Relaxed structures from a DFT study of Si on O's site in Al2O3 (R-3c)

They can include metastable forms and reference structures, such as a clean host or a free molecule. Learned potentials proposed many of the starting structures, and made any amorphous part.

A periodic cell (Al76O113Si), relaxed in r2SCAN:
190
Lattice="7.1392 9.6176 4.3319 11.8987 -1.3739 -4.3319 -4.7595 10.9915 -4.3319" pbc="T T T"
O 7.895 11.023 -7.825
O 7.828 8.089 -7.635
O 5.405 9.736 -7.615
Al 7.03 9.738 -6.872
Al 4.697 11.009 -6.263
Al 7.157 6.895 -6.245
Si 9.045 9.625 -5.897
Al 9.946 11.583 -5.9
O 8.796 4.187 -5.396
O 6.217 5.495 -5.407
O 10.996 5.483 -5.41
O 4.014 6.74 -5.408
O 8.803 6.653 -5.378
O 1.648 8.349 -5.414
O 6.337 8.316 -5.411
O 3.812 9.613 -5.419
O 1.636 10.879 -5.403
O 6.327 10.909 -5.433
O 11.502 10.962 -5.371
O 4.006 12.488 -5.409
O 8.727 12.727 -5.396
O 6.204 13.745 -5.414
O 10.985 13.695 -5.41
O 8.795 15.095 -5.435
O 11.371 8.293 -5.338
Al 7.139 4.122 -4.562
Al 11.913 4.138 -4.578
Al 0.006 8.24 -4.566
Al 4.725 8.226 -4.573
Al 7.112 12.348 -4.593
Al 2.369 12.359 -4.559
Al 9.524 16.524 -4.569
Al 9.674 8.069 -4.469
Al 12.057 12.426 -4.474
Al 11.835 1.427 -4.155
Al 7.088 9.535 -4.159
Al 9.508 5.432 -4.081
Al 4.766 5.488 -4.083
Al -2.401 9.542 -4.132
Al 2.386 9.618 -4.092
Al 4.758 13.739 -4.09
Al 9.502 13.793 -4.056
Al 11.884 17.845 -4.104
Al 11.981 9.62 -4.046
O 7.905 11.052 -3.359
O 10.205 1.279 -3.271
O 12.598 2.897 -3.271
O 3.115 5.373 -3.25
O 12.641 5.395 -3.253
O 3.305 8.236 -3.254
O 0.748 9.49 -3.252
O 5.481 9.491 -3.256
O 3.124 11.101 -3.255
O 5.694 12.364 -3.25
O 10.454 12.352 -3.286
O 12.805 16.478 -3.257
O 8.028 0.005 -3.241
O 7.855 2.857 -3.228
O 5.673 4.117 -3.236
O 10.438 4.111 -3.235
O 7.864 5.362 -3.233
O 10.277 6.909 -3.201
O 0.75 6.971 -3.247
O 5.486 6.966 -3.234
O -1.445 8.216 -3.238
O 8.084 8.224 -3.236
O 12.871 8.239 -3.21
O 10.351 9.471 -3.165
O -1.714 10.945 -3.159
O 12.681 11.119 -3.185
O 0.921 12.349 -3.238
O 3.112 13.625 -3.241
O 7.863 13.632 -3.226
O 12.672 13.643 -3.223
O -1.655 13.688 -3.207
O 5.492 15.221 -3.244
O 10.258 15.233 -3.247
O 15.023 15.218 -3.234
O 8.064 16.486 -3.241
O 10.238 17.748 -3.249
Al 4.746 2.748 -2.395
Al 9.505 2.746 -2.397
Al 14.211 2.898 -2.448
Al -2.37 6.853 -2.386
Al 2.405 6.857 -2.409
Al 7.147 6.861 -2.404
Al 11.934 6.866 -2.377
Al 0.053 10.945 -2.361
Al 4.776 10.98 -2.413
Al 9.532 10.961 -2.431
Al 14.318 10.99 -2.376
Al 2.398 15.113 -2.397
Al 7.138 15.115 -2.396
Al 11.912 15.124 -2.391
Al 9.499 19.233 -2.401
Al 4.735 0.005 -1.897
Al 2.378 4.117 -1.938
Al 7.132 4.111 -1.915
Al 11.869 4.142 -1.916
Al 0.05 8.209 -1.925
Al 4.777 8.236 -1.928
Al 9.527 8.241 -1.886
Al 14.287 8.251 -1.919
Al 11.915 12.349 -1.876
Al 2.411 12.365 -1.913
Al 7.146 12.373 -1.937
Al 16.666 12.358 -1.933
Al 0.019 16.479 -1.927
Al 4.773 16.485 -1.927
Al 9.513 16.485 -1.92
O 6.199 2.738 -1.071
O 1.453 2.773 -1.12
O -0.729 4.032 -1.099
O 4.026 4.004 -1.076
O 8.783 4.011 -1.073
O 1.666 5.605 -1.085
O 6.417 5.597 -1.074
O 11.174 5.607 -1.062
O 15.935 5.593 -1.084
O 3.861 6.858 -1.09
O 8.605 6.859 -1.072
O 13.362 6.887 -1.067
O 1.701 8.112 -1.088
O 6.42 8.118 -1.083
O 11.177 8.117 -1.053
O 15.92 8.12 -1.091
O 4.063 9.723 -1.084
O 8.796 9.727 -1.086
O 13.555 9.731 -1.058
O 1.558 10.973 -1.068
O 6.246 10.988 -1.106
O 10.985 10.991 -1.063
O 15.731 10.993 -1.084
O 8.799 12.244 -1.114
O 4.063 12.252 -1.089
O 11.171 13.842 -1.092
O 1.735 13.879 -1.058
O 6.42 13.854 -1.085
O 3.873 15.122 -1.076
O 8.604 15.109 -1.082
O 1.658 16.371 -1.078
O 6.421 16.377 -1.081
O 4.024 17.95 -1.096
O 6.212 19.218 -1.079
O 3.985 1.469 -1.013
O 13.555 12.256 -1.05
Al 7.145 9.609 -0.251
Al 16.637 9.617 -0.264
Al 2.28 1.378 -0.171
Al 4.772 5.491 -0.247
Al 9.52 5.489 -0.232
Al 2.425 9.6 -0.235
Al 11.902 9.608 -0.22
Al 4.782 13.736 -0.243
Al 9.52 13.731 -0.249
Al 2.365 17.855 -0.241
Al 4.757 2.74 0.243
Al 2.394 6.888 0.223
Al 7.148 6.862 0.241
Al 4.779 10.993 0.234
Al 9.523 10.986 0.234
Al 7.144 15.114 0.24
Al 11.895 6.868 0.259
Al 14.263 10.998 0.262
Al 2.449 15.132 0.253
O 5.492 4.224 1.095
O 3.319 5.524 1.075
O 8.065 5.488 1.087
O 5.501 6.746 1.085
O 10.247 6.754 1.092
O 3.132 8.348 1.08
O 7.868 8.348 1.074
O 12.616 8.35 1.101
O 5.689 9.605 1.056
O 10.438 9.615 1.09
O 3.14 10.881 1.098
O 7.874 10.875 1.062
O 12.611 10.88 1.112
O 5.501 12.487 1.06
O 10.251 12.471 1.076
O 3.325 13.737 1.092
O 8.065 13.739 1.059
O 5.5 15 1.087
Al 4.773 8.242 1.916
Al 9.508 8.245 1.919
Al 7.15 12.358 1.897
Al 7.135 9.627 2.399
O 6.209 8.245 3.238
O 8.789 9.485 3.238
O 6.342 11.123 3.158

A periodic cell (Al76O113Si, charge +2), relaxed in r2SCAN:
190
Lattice="7.1392 9.6176 4.3319 11.8987 -1.3739 -4.3319 -4.7595 10.9915 -4.3319" pbc="T T T"
O 8.036 11.129 -7.729
O 5.449 9.763 -7.609
O 8.043 8.309 -7.396
Al 7.017 9.908 -6.822
Al 4.687 11.031 -6.26
Al 9.51 11.299 -6.305
Al 7.139 6.849 -6.2
Si 9.089 9.072 -6.199
O 8.782 4.172 -5.413
O 6.212 5.488 -5.415
O 10.985 5.486 -5.421
O 4.058 6.777 -5.437
O 1.669 8.36 -5.421
O 6.495 8.421 -5.401
O 3.848 9.626 -5.42
O 1.65 10.883 -5.415
O 6.395 10.921 -5.427
O 11.127 10.878 -5.44
O 4.015 12.491 -5.405
O 8.742 12.591 -5.42
O 6.206 13.749 -5.412
O 10.962 13.741 -5.441
O 8.795 15.047 -5.426
O 8.765 6.589 -5.35
O 11.348 8.285 -5.328
Al 7.128 4.101 -4.569
Al 11.921 4.15 -4.586
Al 0.036 8.234 -4.577
Al 4.759 8.252 -4.574
Al 2.367 12.366 -4.567
Al 7.118 12.394 -4.56
Al 11.895 12.371 -4.576
Al 9.531 16.509 -4.573
Al 9.666 8.003 -4.385
Al -2.321 9.547 -4.255
Al 11.846 1.471 -4.166
Al 9.499 5.387 -4.076
Al 4.763 5.499 -4.099
Al 2.391 9.625 -4.096
Al 11.925 9.604 -4.053
Al 4.753 13.747 -4.086
Al 9.52 13.771 -4.089
Al 11.899 17.873 -4.104
Al 7.089 9.58 -4.014
O 8.044 0.009 -3.25
O 10.233 1.274 -3.259
O 12.629 2.898 -3.275
O 5.674 4.124 -3.255
O 3.116 5.398 -3.271
O 12.64 5.395 -3.256
O 0.738 6.987 -3.258
O 5.507 6.993 -3.27
O 3.315 8.249 -3.262
O 0.742 9.505 -3.256
O 7.904 11.061 -3.328
O 12.621 11.111 -3.257
O 5.69 12.363 -3.251
O 10.435 12.366 -3.275
O 12.629 13.642 -3.259
O -1.667 13.673 -3.29
O 10.269 15.242 -3.261
O 15.007 15.278 -3.265
O 10.261 17.759 -3.253
O 7.857 2.848 -3.241
O 10.45 4.094 -3.242
O 7.859 5.353 -3.229
O 10.268 6.866 -3.168
O 8.088 8.225 -3.232
O 12.847 8.242 -3.216
O -1.467 8.251 -3.243
O 5.471 9.515 -3.24
O 10.274 9.453 -3.225
O 3.105 11.111 -3.249
O 0.902 12.362 -3.245
O 3.1 13.629 -3.249
O 7.869 13.627 -3.247
O 5.486 15.226 -3.243
O 8.073 16.493 -3.245
O 12.886 16.541 -3.238
O -1.666 10.949 -3.137
Al 4.751 2.76 -2.423
Al 9.508 2.75 -2.397
Al 14.263 2.868 -2.431
Al -2.376 6.847 -2.394
Al 7.142 6.848 -2.397
Al 2.403 6.878 -2.421
Al 11.937 6.854 -2.373
Al 0.085 10.973 -2.351
Al 4.75 11.006 -2.396
Al 9.532 10.977 -2.426
Al 14.274 10.995 -2.409
Al 2.372 15.111 -2.418
Al 7.145 15.122 -2.41
Al 11.911 15.123 -2.412
Al 9.511 19.235 -2.414
Al 2.387 4.159 -1.97
Al 4.767 0.008 -1.938
Al 7.131 4.112 -1.922
Al 11.886 4.131 -1.924
Al 0.045 8.211 -1.928
Al 4.763 8.248 -1.921
Al 14.288 8.252 -1.923
Al 2.397 12.385 -1.921
Al 7.137 12.383 -1.92
Al 11.893 12.374 -1.93
Al 16.651 12.352 -1.943
Al -0.004 16.49 -1.948
Al 4.76 16.478 -1.934
Al 9.53 16.493 -1.933
Al 9.52 8.242 -1.847
O 1.44 2.81 -1.162
O 3.999 1.465 -1.059
O 6.199 2.739 -1.083
O -0.733 4.043 -1.11
O 4.025 4.01 -1.1
O 8.782 4.01 -1.076
O 1.664 5.626 -1.103
O 6.41 5.605 -1.084
O 11.184 5.6 -1.059
O 15.956 5.613 -1.079
O 3.858 6.87 -1.099
O 8.595 6.864 -1.064
O 13.37 6.88 -1.073
O 1.693 8.134 -1.094
O 6.415 8.135 -1.091
O 11.175 8.125 -1.063
O 15.942 8.131 -1.093
O 4.039 9.739 -1.082
O 8.786 9.735 -1.085
O 13.55 9.734 -1.082
O 1.486 11.024 -1.065
O 6.23 10.995 -1.099
O 10.975 10.991 -1.1
O 15.726 10.991 -1.094
O 4.042 12.265 -1.089
O 8.79 12.252 -1.113
O 13.536 12.252 -1.087
O 1.643 13.853 -1.089
O 6.409 13.865 -1.092
O 11.166 13.861 -1.101
O 3.826 15.123 -1.08
O 8.602 15.126 -1.1
O 1.628 16.35 -1.097
O 6.408 16.389 -1.084
O 3.999 17.979 -1.082
O 6.231 19.222 -1.108
Al 2.307 1.46 -0.354
Al 4.762 5.497 -0.259
Al 16.642 9.635 -0.27
Al 9.516 13.747 -0.27
Al 2.332 17.788 -0.3
Al 9.522 5.487 -0.239
Al 2.396 9.624 -0.234
Al 7.134 9.622 -0.246
Al 11.904 9.623 -0.247
Al 4.762 13.75 -0.249
Al 4.764 2.753 0.224
Al 2.39 6.896 0.218
Al 7.136 6.867 0.239
Al 4.76 10.998 0.24
Al 9.52 11.007 0.219
Al 14.265 10.995 0.238
Al 2.382 15.101 0.241
Al 7.136 15.122 0.227
Al 11.905 6.866 0.254
O 8.063 13.757 1.043
O 5.481 4.235 1.07
O 3.315 5.532 1.062
O 8.058 5.499 1.092
O 5.5 6.765 1.089
O 10.243 6.757 1.085
O 3.121 8.361 1.078
O 7.865 8.361 1.077
O 12.624 8.359 1.085
O 5.687 9.619 1.081
O 10.439 9.631 1.07
O 3.116 10.888 1.084
O 7.874 10.885 1.072
O 12.614 10.885 1.086
O 5.488 12.486 1.065
O 10.249 12.485 1.061
O 3.297 13.741 1.075
O 5.483 15.007 1.069
Al 9.518 8.257 1.849
Al 4.76 8.249 1.913
Al 7.142 12.386 1.876
Al 7.134 9.636 2.391
O 8.805 9.51 3.248
O 6.394 11.127 3.215
O 6.26 8.257 3.285

A periodic cell (Al76O113Si, charge +4), relaxed in r2SCAN:
190
Lattice="7.1392 9.6176 4.3319 11.8987 -1.3739 -4.3319 -4.7595 10.9915 -4.3319" pbc="T T T"
Al 7.123 9.618 -8.299
O 7.904 8.153 -7.595
O 5.459 9.706 -7.627
O 8.05 11.014 -7.616
Al 7.136 6.842 -6.289
Al 4.761 10.974 -6.285
Al 9.564 11.07 -6.343
O 8.782 4.235 -5.421
O 6.219 5.501 -5.417
O 10.96 5.493 -5.413
O 4.047 6.775 -5.418
O 8.77 6.788 -5.413
O 6.417 8.324 -5.423
O 1.649 8.363 -5.416
O 11.13 8.358 -5.417
O 3.861 9.618 -5.416
Si 7.418 9.616 -5.406
O 1.647 10.879 -5.421
O 6.418 10.909 -5.41
O 11.133 10.878 -5.416
O 8.776 12.441 -5.42
O 4.043 12.455 -5.413
O 6.217 13.725 -5.413
O 10.97 13.737 -5.427
O 8.79 14.991 -5.416
Al 7.128 4.115 -4.576
Al 11.899 4.136 -4.579
Al 0.009 8.233 -4.58
Al 2.38 12.361 -4.58
Al 11.895 12.37 -4.573
Al 9.5 16.481 -4.576
Al 9.561 8.161 -4.493
Al 4.759 8.259 -4.549
Al 7.14 12.389 -4.543
Al 11.883 1.453 -4.075
Al 9.517 5.449 -4.09
Al 4.757 5.506 -4.095
Al -2.318 9.581 -4.071
Al 2.359 9.619 -4.098
Al 11.888 9.618 -4.095
Al 4.757 13.73 -4.091
Al 9.532 13.754 -4.094
Al 11.828 17.82 -4.072
O 8.045 -0.008 -3.257
O 10.241 1.242 -3.26
O 10.442 4.095 -3.256
O 3.109 5.4 -3.252
O 7.874 5.361 -3.252
O 12.621 5.376 -3.254
O 0.72 6.984 -3.255
O 0.704 9.509 -3.257
O 10.21 9.489 -3.27
O 10.448 12.383 -3.255
O 12.633 13.629 -3.251
O -1.655 13.658 -3.275
O 10.256 15.236 -3.26
O 15.017 15.224 -3.256
O 8.063 16.485 -3.255
O 12.838 16.489 -3.265
O 7.859 2.847 -3.248
O 12.638 2.874 -3.249
O 5.684 4.135 -3.245
O 10.235 6.949 -3.226
O 5.482 6.998 -3.241
O -1.456 8.223 -3.247
O 8.046 8.219 -3.218
O 12.789 8.239 -3.25
O 3.289 8.255 -3.244
O 5.46 9.529 -3.206
O -1.686 11.118 -3.231
O 3.076 11.103 -3.249
O 7.905 11.074 -3.242
O 12.602 11.101 -3.246
O 0.903 12.373 -3.248
O 5.698 12.358 -3.234
O 3.109 13.612 -3.244
O 7.88 13.618 -3.244
O 5.495 15.208 -3.247
O 10.221 17.751 -3.249
Al 7.121 9.614 -2.526
Al 9.508 2.731 -2.403
Al 4.762 2.763 -2.411
Al 14.285 2.79 -2.411
Al -2.371 6.848 -2.407
Al 7.123 6.786 -2.425
Al 11.912 6.845 -2.404
Al 2.356 6.87 -2.418
Al -0.004 10.994 -2.409
Al 4.687 11.031 -2.426
Al 9.581 11.025 -2.429
Al 14.254 10.99 -2.402
Al 2.384 15.097 -2.404
Al 7.146 15.132 -2.413
Al 11.9 15.113 -2.408
Al 9.498 19.237 -2.403
Al 4.761 0.009 -1.928
Al 2.395 4.147 -1.935
Al 7.14 4.099 -1.924
Al 11.888 4.113 -1.924
Al -0.01 8.242 -1.931
Al 4.673 8.245 -1.923
Al 9.55 8.172 -1.892
Al 14.243 8.249 -1.928
Al 2.355 12.37 -1.925
Al 7.165 12.435 -1.915
Al 11.906 12.378 -1.923
Al 16.639 12.359 -1.927
Al 0.007 16.48 -1.93
Al 4.763 16.458 -1.926
Al 9.525 16.491 -1.921
O 6.437 8.268 -1.19
O 8.655 9.681 -1.187
O 6.325 10.895 -1.195
O 4.026 1.486 -1.093
O 6.214 2.746 -1.082
O 1.439 2.761 -1.108
O -0.739 3.977 -1.087
O 4.033 4.017 -1.081
O 8.785 3.996 -1.082
O 1.645 5.61 -1.089
O 6.404 5.638 -1.081
O 11.167 5.6 -1.088
O 15.956 5.62 -1.086
O 3.831 6.877 -1.076
O 8.576 6.852 -1.061
O 13.349 6.866 -1.086
O 1.635 8.134 -1.092
O 11.16 8.13 -1.074
O 15.919 8.114 -1.11
O 4.017 9.748 -1.059
O 13.534 9.729 -1.076
O 1.432 10.995 -1.083
O 10.941 10.966 -1.09
O 15.727 10.986 -1.094
O 4.054 12.237 -1.081
O 8.8 12.244 -1.072
O 13.539 12.249 -1.081
O 1.645 13.846 -1.081
O 6.41 13.849 -1.072
O 11.172 13.855 -1.085
O 3.834 15.103 -1.074
O 8.596 15.116 -1.094
O 1.651 16.371 -1.094
O 6.407 16.376 -1.086
O 4.039 17.979 -1.098
O 6.183 19.26 -1.078
Al 2.415 1.443 -0.277
Al 2.407 17.787 -0.252
Al 4.746 5.503 -0.242
Al 9.532 5.462 -0.237
Al 2.339 9.614 -0.241
Al 11.895 9.608 -0.236
Al 16.569 9.617 -0.246
Al 4.761 13.741 -0.237
Al 9.528 13.767 -0.245
Al 7.133 9.616 -0.104
Al 4.785 2.769 0.235
Al 2.363 6.872 0.23
Al 11.9 6.859 0.242
Al 14.25 10.996 0.247
Al 2.381 15.086 0.245
Al 7.138 15.122 0.234
Al 7.166 6.811 0.258
Al 4.683 10.99 0.258
Al 9.545 11.043 0.252
O 5.497 4.257 1.076
O 3.315 5.522 1.085
O 8.071 5.475 1.092
O 10.25 6.738 1.077
O 5.516 6.815 1.084
O 3.076 8.359 1.072
O 7.864 8.35 1.084
O 12.597 8.358 1.091
O 5.672 9.618 1.083
O 10.372 9.617 1.083
O 3.071 10.878 1.088
O 7.866 10.882 1.082
O 12.595 10.878 1.077
O 5.513 12.418 1.082
O 10.252 12.495 1.085
O 3.308 13.716 1.08
O 8.07 13.755 1.07
O 5.492 14.976 1.09
Al 4.684 8.243 1.908
Al 9.546 8.189 1.913
Al 7.165 12.421 1.908
Al 7.134 9.617 2.273
O 6.323 8.336 3.358
O 8.658 9.551 3.352
O 6.437 10.967 3.356

A periodic cell (Al76O113Si, charge -1, atomic moments summing to 0.5 μB), relaxed in r2SCAN:
190
Lattice="7.1392 9.6176 4.3319 11.8987 -1.3739 -4.3319 -4.7595 10.9915 -4.3319" pbc="T T T"
O 8.027 11.078 -7.746
O 7.832 8.131 -7.604
O 5.44 9.744 -7.611
Al 7.064 9.772 -6.805
Al 4.685 11.006 -6.266
Al 9.745 11.285 -6.322
Al 7.139 6.914 -6.224
O 6.269 10.957 -5.453
O 11.361 10.957 -5.463
O 8.796 12.624 -5.454
O 8.79 4.168 -5.397
O 6.211 5.486 -5.412
O 10.994 5.479 -5.418
O 8.793 6.61 -5.372
O 3.992 6.728 -5.408
O 1.637 8.347 -5.423
O 6.27 8.269 -5.378
O 11.362 8.284 -5.366
O 3.795 9.611 -5.418
Si 8.804 9.619 -5.414
O 1.635 10.885 -5.415
O 3.995 12.493 -5.424
O 6.214 13.733 -5.415
O 10.998 13.766 -5.415
O 8.793 15.064 -5.431
Al 7.122 4.107 -4.575
Al 11.919 4.133 -4.577
Al 4.688 8.212 -4.566
Al -0.008 8.252 -4.578
Al 7.141 12.311 -4.603
Al 2.373 12.367 -4.566
Al 11.955 12.406 -4.557
Al 9.525 16.504 -4.569
Al 9.749 7.949 -4.509
Al 11.871 1.423 -4.143
Al 9.491 5.385 -4.075
Al 4.759 5.484 -4.094
Al 2.375 9.623 -4.099
Al 11.931 9.629 -4.083
Al -2.381 9.652 -4.061
Al 4.768 13.729 -4.091
Al 9.516 13.75 -4.098
Al 11.896 17.854 -4.094
Al 7.064 9.457 -4.023
O -1.54 11.156 -3.375
O 10.215 1.281 -3.294
O 12.626 2.896 -3.274
O 5.674 4.108 -3.256
O 3.106 5.378 -3.259
O 12.638 5.394 -3.253
O 0.738 6.975 -3.253
O 3.283 8.235 -3.255
O 0.746 9.497 -3.262
O 3.114 11.104 -3.257
O 0.948 12.38 -3.268
O 10.446 12.352 -3.272
O 7.869 13.631 -3.257
O -1.623 13.749 -3.303
O 10.246 15.225 -3.254
O 12.808 16.48 -3.256
O 8.033 -0.002 -3.25
O 7.858 2.842 -3.244
O 10.446 4.092 -3.238
O 7.855 5.339 -3.224
O 5.459 6.947 -3.208
O 10.274 6.862 -3.192
O 12.851 8.239 -3.227
O -1.453 8.258 -3.229
O 5.443 9.484 -3.218
O 7.832 11.103 -3.225
O 12.651 11.115 -3.238
O 5.671 12.367 -3.24
O 3.12 13.634 -3.244
O 12.641 13.633 -3.246
O 5.49 15.219 -3.242
O 15.014 15.224 -3.236
O 8.059 16.486 -3.242
O 10.243 17.747 -3.249
O 8.026 8.153 -3.082
O 10.359 9.455 -3.123
Al 4.75 2.746 -2.423
Al 9.514 2.73 -2.399
Al 14.263 2.861 -2.42
Al 7.112 6.813 -2.354
Al -2.378 6.858 -2.398
Al 2.395 6.857 -2.409
Al 11.929 6.86 -2.371
Al 0.032 10.987 -2.413
Al 4.756 10.995 -2.403
Al 9.516 10.958 -2.437
Al 14.286 10.993 -2.403
Al 2.393 15.114 -2.395
Al 7.139 15.101 -2.412
Al 11.902 15.116 -2.404
Al 9.497 19.226 -2.406
Al 4.747 0.008 -1.924
Al 2.39 4.13 -1.949
Al 7.144 4.099 -1.923
Al 11.885 4.119 -1.917
Al 0.054 8.212 -1.944
Al 4.761 8.236 -1.909
Al 9.488 8.228 -1.883
Al 14.282 8.25 -1.927
Al 16.661 12.348 -1.935
Al 2.392 12.378 -1.924
Al 7.141 12.358 -1.941
Al 11.892 12.353 -1.924
Al 0.025 16.501 -1.919
Al 4.764 16.494 -1.91
Al 9.504 16.477 -1.93
O 4.024 1.519 -1.115
O 6.217 2.747 -1.087
O 1.463 2.777 -1.144
O -0.724 4.027 -1.102
O 4.044 4.032 -1.104
O 8.794 4.004 -1.076
O 1.664 5.609 -1.093
O 6.416 5.583 -1.064
O 11.18 5.59 -1.058
O 15.933 5.614 -1.082
O 3.847 6.864 -1.08
O 13.364 6.878 -1.072
O 1.692 8.115 -1.089
O 11.164 8.099 -1.052
O 15.921 8.133 -1.087
O 4.033 9.726 -1.076
O 8.785 9.729 -1.063
O 13.543 9.726 -1.08
O 1.518 10.996 -1.084
O 6.213 10.986 -1.079
O 10.977 10.997 -1.069
O 15.724 10.982 -1.095
O 13.543 12.247 -1.081
O 4.038 12.257 -1.082
O 8.791 12.252 -1.094
O 6.412 13.848 -1.088
O 11.166 13.84 -1.095
O 1.695 13.879 -1.076
O 3.858 15.121 -1.072
O 8.591 15.108 -1.091
O 1.666 16.386 -1.076
O 6.413 16.374 -1.074
O 4.036 17.975 -1.072
O 6.218 19.228 -1.098
O 8.602 6.836 -1.021
O 6.386 8.111 -1.033
Al 2.35 1.387 -0.283
Al 16.651 9.622 -0.258
Al 9.514 13.732 -0.259
Al 4.766 5.5 -0.237
Al 9.526 5.477 -0.217
Al 2.39 9.617 -0.239
Al 7.133 9.61 -0.237
Al 11.888 9.609 -0.243
Al 4.767 13.739 -0.245
Al 2.386 17.872 -0.224
Al 4.787 2.767 0.208
Al 2.39 6.889 0.23
Al 4.763 10.991 0.238
Al 9.517 10.991 0.224
Al 14.264 10.986 0.238
Al 2.405 15.129 0.249
Al 7.138 15.115 0.231
Al 7.153 6.866 0.269
Al 11.89 6.865 0.258
O 5.501 4.24 1.084
O 3.318 5.534 1.075
O 8.066 5.488 1.108
O 10.251 6.748 1.105
O 5.499 6.756 1.099
O 3.122 8.357 1.082
O 7.869 8.355 1.095
O 12.621 8.353 1.085
O 5.68 9.619 1.084
O 10.436 9.617 1.083
O 3.12 10.885 1.089
O 7.867 10.881 1.071
O 12.621 10.877 1.08
O 5.492 12.483 1.071
O 10.246 12.483 1.063
O 3.31 13.739 1.083
O 8.059 13.748 1.059
O 5.492 15.003 1.082
Al 4.764 8.249 1.929
Al 9.518 8.241 1.941
Al 7.151 12.369 1.898
Al 7.134 9.625 2.402
O 6.212 8.251 3.247
O 8.786 9.505 3.229
O 6.382 11.12 3.199
